Crystal record: LaZr2Ir2 (I4/mmm)

LaZr2Ir2 was built from LaTa2Ir2 (I4/mmm) by replacing Ta by Zr.

Method
We optimised the atoms and lattice with plane-wave r2SCAN in our DFT code, keeping the symmetry. For comparison we relaxed it with the hybrid HSE06 (our DFT code).

Computing times, on virtual CPUs of a shared AMD EPYC server
Method | k-points | One run
r2SCAN (our DFT code) | 9×9×9 | 41 s on 1 CPU
TM (VASP) | 9×9×9 | not given
MS2 (GPAW) | 9×9×9 | not given
HSE06 (our DFT code) | 7×7×7 | 61 s on 4 CPUs
One run is the wall time to compute the 5-atom cell from scratch, at fixed geometry with those k-points, plus any analysis of its bands, orbitals and charges, which differs between methods.

The plasma energy is the unscreened one, from the bands' slopes on the Fermi surface, which was sampled on a fine grid of its own, and not on the k-mesh. It is not the plasmon's energy, which is shifted by transitions between bands. Among metals that have been measured, Drude fits to optical data mostly come within 10% of such values for simple and noble metals. They are up to about 40% lower for transition metals and their compounds, and lower still for strongly correlated ones. The mean over directions is a root mean square. Spin-orbit coupling can matter with Ir: in tests on metals with 5d elements, it lowered the plasma energy by 5% typically and 17% at most. The resistivity is only the part that phonons cause in a perfect, ordered crystal, by the Boltzmann equation with harmonic phonons and no thermal expansion. In tests, half of 74 compounds measured 1.1 to 2 times r2SCAN's value, or 1.2 to 2.1 times PBEsol's, in part from their defects. A quarter measured more, carbides often several times as much, and a few about a third less than was computed. Spin-orbit coupling is left out, and can matter with Ir: in tests with Ta, W, Re, Ir and Pt, leaving it out put the resistivity 4 to 36% low. The mean over directions is the inverse of the mean conductivity, and is near a polycrystal's value. HSE06 tends to make a metal's bands too wide and its moments too large, so a GGA is often nearer to measurement.

Properties
Property | Method and value
Formation energy (eV/atom) | r2SCAN gives −0.861, HSE06 gives −0.881
Volume per atom (Å³) | r2SCAN gives 22.83, HSE06 gives 22.66
Resistivity from phonons at 300 K (mean over directions), in μΩ cm | r2SCAN gives 36.7
Drude plasma energy (mean over directions), in eV | r2SCAN gives 3.49

It has no band gap in r2SCAN. It has none in HSE06 either. Local-orbital vdW-DF2 in the program SIESTA disagrees on the volume per atom, giving 24.49 Å³.

Stability
At 0 K, r2SCAN finds no imaginary vibration in a supercell of 135 atoms.

Structure
The crystal is tetragonal (I4/mmm). Its primitive cell in POSCAR format:
LaZr2Ir2
1.0
0 -4.5656 0
-4.5656 0 0
2.2828 -2.2828 -5.4773
La Zr Ir
1 2 2
Direct
0 0 0
0.75 0.75 0.5
0.25 0.25 0.5
0.3806 0.6194 0.2389
0.6194 0.3806 0.7611